Relaxed structures: In2AlGaAs3Sb

In In2AlGaAs3Sb, one Al atom in 4 was replaced by Fe, Zn or Hg. All runs used one cell of 32 atoms, in which the atoms and the lattice relaxed.

Fe substituting for Al in In2AlGaAs3Sb (Pm), 1 in 4, spin-polarized, relaxed in PBEsol:
32
Lattice="-6.909 0 7.3615 6.9186 0 7.371 6.9138 8.3169 0.0047" pbc="T T T"
As 0.94 2.088 1.376
Ga -0.085 0.014 2.328
As 4.354 4.208 2.261
In -3.301 0.013 4.806
In 3.613 4.146 4.81
Sb 0.824 4.161 4.755
Sb 7.767 4.176 4.773
Sb 7.767 8.299 4.773
In 10.554 8.28 4.86
As -2.649 2.085 6.291
In -0.04 2.069 6.33
As 4.265 2.074 6.296
In 6.874 2.089 6.335
In -0.087 6.238 6.331
As 4.24 6.238 6.279
In 6.845 6.238 6.37
As 11.129 6.238 6.412
Al -3.459 2.097 8.627
Al 3.455 2.062 8.631
Al 3.42 6.238 8.606
As 0.945 2.07 8.742
As 0.922 6.238 8.739
As 7.944 6.238 8.74
Fe 10.36 6.238 8.658
As 11.273 8.268 9.632
Ga -0.08 4.144 9.694
As 4.368 4.165 9.657
Ga 6.855 4.19 9.664
As 4.368 8.311 9.657
Ga 6.855 8.286 9.664
Sb 7.742 8.314 12.126
In 3.645 4.196 12.222

Zn substituting for Al in In2AlGaAs3Sb (Pm), 1 in 4, relaxed in PBEsol:
32
Lattice="-6.9337 0 7.3875 6.9384 0 7.3923 6.9361 8.2865 0.0024" pbc="T T T"
As 0.946 2.088 1.38
Ga -0.084 0.02 2.336
As 4.388 4.153 2.298
In -3.296 0.027 4.823
Sb 0.85 4.143 4.76
In 3.64 4.116 4.825
Sb 7.792 4.156 4.78
Sb 7.792 8.274 4.78
In 10.582 8.248 4.859
As -2.662 2.086 6.321
As 4.274 2.057 6.324
As 4.244 6.215 6.293
In -0.054 2.072 6.363
In 6.882 2.071 6.366
In -0.078 6.215 6.353
In 6.849 6.215 6.39
Al 3.431 6.215 8.629
Al -3.472 2.092 8.661
Al 3.464 2.052 8.663
Zn 10.377 6.215 8.686
As 0.948 2.055 8.77
As 0.926 6.215 8.765
As 7.896 6.215 8.76
Ga -0.081 4.123 9.726
As 4.37 4.147 9.685
Ga 6.855 4.177 9.702
As 4.37 8.283 9.685
Ga 6.855 8.253 9.702
As 11.326 8.276 9.69
Sb 0.853 0 12.15
In 3.648 4.181 12.246
As 4.269 6.215 13.75

Hg substituting for Al in In2AlGaAs3Sb (Pm), 1 in 4, relaxed in PBEsol:
32
Lattice="-6.9734 0 7.4125 6.9798 0 7.4189 6.9766 8.3293 0.0032" pbc="T T T"
As 0.959 2.117 1.371
Ga -0.03 0.042 2.359
As 4.485 4.063 2.384
Sb 0.865 4.151 4.755
Sb 7.852 4.177 4.82
Sb 7.852 8.317 4.82
In -3.319 0.064 4.872
In 3.657 4.101 4.875
In 10.647 8.296 4.855
In -0.029 6.247 6.345
As 4.227 6.247 6.296
As 4.311 2.038 6.361
As -2.665 2.127 6.358
In -0.052 2.094 6.378
In 6.924 2.071 6.381
In 6.833 6.247 6.375
Al 3.44 6.247 8.648
Al -3.495 2.1 8.689
Al 3.482 2.065 8.693
As 0.962 2.048 8.787
As 0.924 6.247 8.789
As 7.799 6.247 8.779
Hg 10.414 6.247 8.777
As 4.366 4.166 9.699
Ga 6.849 4.179 9.736
As 4.366 8.328 9.699
Ga 6.849 8.315 9.736
As 4.488 0.101 9.8
Ga -0.027 4.122 9.775
Sb 0.868 0.014 12.171
In 3.674 4.198 12.268
As 4.361 6.247 13.704
